AgIn2Cl7 (R-3m)

This crystal was modelled from AgIn2F7 (R-3m) by replacing F by Cl.

We optimised the atoms and lattice with plane-wave r2SCAN in VASP, keeping the symmetry. We then ran the hybrid HSE06 (VASP) on the result. For comparison we relaxed it with PBEsol (VASP).

Computing times, on virtual CPUs of a shared Intel Xeon server
Method | k-points | One run
r2SCAN (VASP) | 8×8×8 | 2.9 min on 16 CPUs
PBEsol (VASP) | 8×8×8 | 2.6 min on 6 CPUs
CAM-B3LYP (VASP) | 4×4×4 | 44 min on 16 CPUs
HSE06 (VASP) | 5×5×5 | 50 min on 16 CPUs
One run is the wall time to compute the 10-atom cell from scratch, at fixed geometry with those k-points, plus any analysis of its bands, orbitals and charges, which differs between methods. Semilocal runs correct the energies, forces and stresses of CAM-B3LYP (VASP) for a coarse k-mesh, and a single run's time leaves them out.

A machine-learned potential finds that this structure, once disturbed, distorts and gains at least 229 meV per atom.

The crystal is trigonal (R-3m). Its primitive cell in extended XYZ format, in Å:
10
Lattice="4.839 0 0 -2.4195 -4.1907 0 0 2.7938 -11.8372" pbc="T T T"
Cl 2.419 1.397 -5.919
Cl 2.419 -1.397 -9.023
Cl 0 0 -2.814
Cl 2.419 -1.397 -3.956
Cl 0 0 -7.881
Cl 2.419 1.397 -10.861
Cl 0 -2.794 -0.976
Ag 0 0 0
In 2.419 1.397 -8.434
In 0 -2.794 -3.403

At 0 K, the machine-learned potential SevenNet-0 finds it unstable, with imaginary vibration at the zone centre (down to 62i cm⁻¹).

Property | Method and value
Band gap (eV) | r2SCAN gives 0.57, HSE06 gives 1.33, PBEsol gives 0.00
Formation energy (eV/atom) | r2SCAN gives −0.910, PBEsol gives −0.731
Volume per atom (Å³) | r2SCAN gives 24.00, PBEsol gives 23.38
Harmonic-mean electron mass (m_e) | r2SCAN gives 0.272

In r2SCAN the gap is indirect; the valence edge is mainly Cl p and Ag d; the conduction edge is mainly In s and Cl p. CAM-B3LYP typically makes a semiconductor's gap 2.5 eV too wide. The hybrid CAM-B3LYP in the program VASP disagrees on the band gap, giving 4.11 eV.